Relaxed structures: Mo4MnFeB4

Biaxial strain was applied to Mo4MnFeB4 in the (001) plane. Positive strain is tensile. The atoms and the rest of the lattice relaxed, so that the only stress is the imposed one.

Mo4MnFeB4 (P4/m), +1% biaxial strain in the (001) plane, spin-polarized, relaxed in PBEsol (VASP):
{"group": "P4/m", "cell": {"a": 5.78, "c": 3.113}, "sites": [["B", "4j", 0.1127, 0.3857, 0], ["Fe", "1c", 0.5, 0.5, 0], ["Mn", "1a", 0, 0, 0], ["Mo", "4k", 0.1784, 0.6773, 0.5]]}

Mo4MnFeB4 (P4/m), +2% biaxial strain in the (001) plane, spin-polarized, relaxed in PBEsol (VASP):
{"group": "P4/m", "cell": {"a": 5.838, "c": 3.089}, "sites": [["B", "4j", 0.1121, 0.3861, 0], ["Fe", "1c", 0.5, 0.5, 0], ["Mn", "1a", 0, 0, 0], ["Mo", "4k", 0.1785, 0.6774, 0.5]]}

Mo4MnFeB4 (P4/m), +3% biaxial strain in the (001) plane, spin-polarized, relaxed in PBEsol (VASP):
{"group": "P4/m", "cell": {"a": 5.895, "c": 3.066}, "sites": [["B", "4j", 0.1115, 0.3865, 0], ["Fe", "1c", 0.5, 0.5, 0], ["Mn", "1a", 0, 0, 0], ["Mo", "4k", 0.1787, 0.6775, 0.5]]}

Mo4MnFeB4 (P4/m), +3% biaxial strain in the (001) plane, other dimensions held, spin-polarized, relaxed in PBEsol (VASP):
{"group": "P4/m", "cell": {"a": 5.895, "c": 3.138}, "sites": [["B", "4j", 0.1117, 0.3862, 0], ["Fe", "1c", 0.5, 0.5, 0], ["Mn", "1a", 0, 0, 0], ["Mo", "4k", 0.1782, 0.6772, 0.5]]}
